Crystal record: Nb2V2Si3 (C2/m)

This crystal was modelled from Nb2V2C3 (C2/m) by replacing C by Si.

Structure relaxed by r2SCAN in our DFT code. Relaxed separately: the hybrid HSE06 (our DFT code), PBEsol (our DFT code) and the hybrid HSE12s+SOC (our DFT code).

Computing times, on virtual CPUs of a shared AMD EPYC server
Method | k-points | One run
r2SCAN (our DFT code) | 11×11×7 | 1.8 min on 1 CPU
r2SCAN (VASP) | 11×11×7 | not given
PBEsol (our DFT code) | 11×11×7 | 64 s on 1 CPU
SCAN+rVV10 (VASP) | 11×11×7 | not given
r2SCAN (our DFT code, second run) | 11×11×7 | 87 s on 1 CPU
HSE06 (our DFT code) | 9×9×6 | 52 s on 6 CPUs
HSE12s+SOC (our DFT code) | 9×9×6 | 3 min on 16 CPUs
One run is the wall time to compute the 7-atom cell from scratch, at fixed geometry with those k-points, plus any analysis of its bands, orbitals and charges, which differs between methods.

The cell's proportions changed by 41% as it relaxed. HSE06 tends to make a metal's bands too wide and its moments too large, so a GGA is often nearer to measurement. HSE12s+SOC tends to make a metal's bands too wide and its moments too large, so a GGA is often nearer to measurement. HSE12s is a refit of the screened hybrid HSE06, with more exact exchange of half the range. The density of states is a broadened average over interpolated bands, and can be 20% or more from the value at the Fermi level itself.

data_Nb2V2Si3
_symmetry_space_group_name_H-M 'C2/m'
_symmetry_Int_Tables_number 12
_cell_length_a 9.642
_cell_length_b 3.469
_cell_length_c 6.593
_cell_angle_alpha 90
_cell_angle_beta 113.08
_cell_angle_gamma 90
loop_
_atom_site_label
_atom_site_fract_x
_atom_site_fract_y
_atom_site_fract_z
Si1 0 0 0
Si2 0.6736 0 0.2047
V1 0.1245 0 0.4274
Nb1 0.3789 0 0.2209

At 0 K, PBEsol finds no imaginary vibration at the zone centre.

Property | Method and value
Formation energy (eV/atom) | r2SCAN gives −0.383, HSE06 gives −0.439, PBEsol gives −0.415
Volume per atom (Å³) | r2SCAN gives 14.49, HSE06 gives 14.37, PBEsol gives 14.28, HSE12s+SOC gives 14.31
Bulk modulus (GPa) | HSE06 gives 194, PBEsol gives 191
Density of states at E_F (states/eV per atom) | r2SCAN gives 0.61, HSE06 gives 0.46, PBEsol gives 0.65, HSE12s+SOC gives 0.46
Shear modulus (GPa) | HSE06 gives 78, PBEsol gives 79
Debye temperature from elasticity (K) | HSE06 gives 489, PBEsol gives 492
Highest phonon at Γ (cm⁻¹) | HSE06 gives 463, PBEsol gives 449

It has no band gap in r2SCAN, and the states at the Fermi level are mainly V d and Nb d. It has none in HSE06 or HSE12s+SOC either.